Relaxed structures: Li5In4

A uniaxial stress strained Li5In4 along [11-20]. Positive strain is tensile. Indices refer to the conventional cell of the ordered crystal (P-3m1). On the cubic axes of the simpler crystal in which Li and In aren't told apart, [11-20] is of the type <110>. The atoms and the rest of the lattice relaxed, so that the only stress is the imposed one.

Li5In4 (P-3m1), relaxed in r2SCAN (VASP):
{"group": "P-3m1", "cell": {"a": 4.744, "c": 8.846}, "sites": [["In", "2c", 0, 0, 0.1674], ["In", "2d", "1/3", "2/3", 0.7068], ["Li", "1b", 0, 0, 0.5], ["Li", "2d", "1/3", "2/3", 0.0461], ["Li", "2d", "1/3", "2/3", 0.3789]]}

Li5In4 (P-3m1), +0.8% uniaxial strain along [11-20], relaxed in PBEsol (VASP):
{"group": "C2/m", "cell": {"a": 8.137, "b": 4.75, "c": 8.77, "beta": 90.44}, "sites": [["In", "4i", 0.0001, 0, 0.8325], ["In", "4i", 0.1665, 0.5, 0.295], ["Li", "2c", 0, 0, 0.5], ["Li", "4i", 0.1666, 0.5, 0.9533], ["Li", "4i", 0.1673, 0.5, 0.6218]]}

Li5In4 (P-3m1), +1.6% uniaxial strain along [11-20], relaxed in r2SCAN (VASP):
{"group": "C2/m", "cell": {"a": 8.176, "b": 4.82, "c": 8.838, "beta": 90.78}, "sites": [["In", "4i", 0.0005, 0, 0.1674], ["In", "4i", 0.1673, 0.5, 0.2927], ["Li", "2c", 0, 0, 0.5], ["Li", "4i", 0.1663, 0.5, 0.9523], ["Li", "4i", 0.1664, 0.5, 0.6204]]}

Li5In4 (P-3m1), +1.6% uniaxial strain along [11-20], relaxed in PBEsol (VASP):
{"group": "C2/m", "cell": {"a": 8.116, "b": 4.788, "c": 8.766, "beta": 90.85}, "sites": [["In", "4i", 0.0001, 0, 0.8325], ["In", "4i", 0.1665, 0.5, 0.2949], ["Li", "2c", 0, 0, 0.5], ["Li", "4i", 0.1665, 0.5, 0.9532], ["Li", "4i", 0.1678, 0.5, 0.6218]]}

Li5In4 (P-3m1), +2.4% uniaxial strain along [11-20], relaxed in PBEsol (VASP):
{"group": "C2/m", "cell": {"a": 8.097, "b": 4.825, "c": 8.762, "beta": 91.24}, "sites": [["In", "4i", 0.0002, 0, 0.8325], ["In", "4i", 0.1665, 0.5, 0.2948], ["Li", "2c", 0, 0, 0.5], ["Li", "4i", 0.1665, 0.5, 0.9531], ["Li", "4i", 0.1682, 0.5, 0.6218]]}

Li5In4 (P-3m1), +2.4% uniaxial strain along [11-20], other dimensions held, relaxed in PBEsol (VASP):
{"group": "C2/m", "cell": {"a": 8.162, "b": 4.825, "c": 8.774, "beta": 90.0}, "sites": [["In", "4i", 0.0001, 0, 0.1675], ["In", "4i", 0.1661, 0.5, 0.2946], ["Li", "2c", 0, 0, 0.5], ["Li", "4i", 0.1665, 0.5, 0.9533], ["Li", "4i", 0.168, 0.5, 0.6219]]}
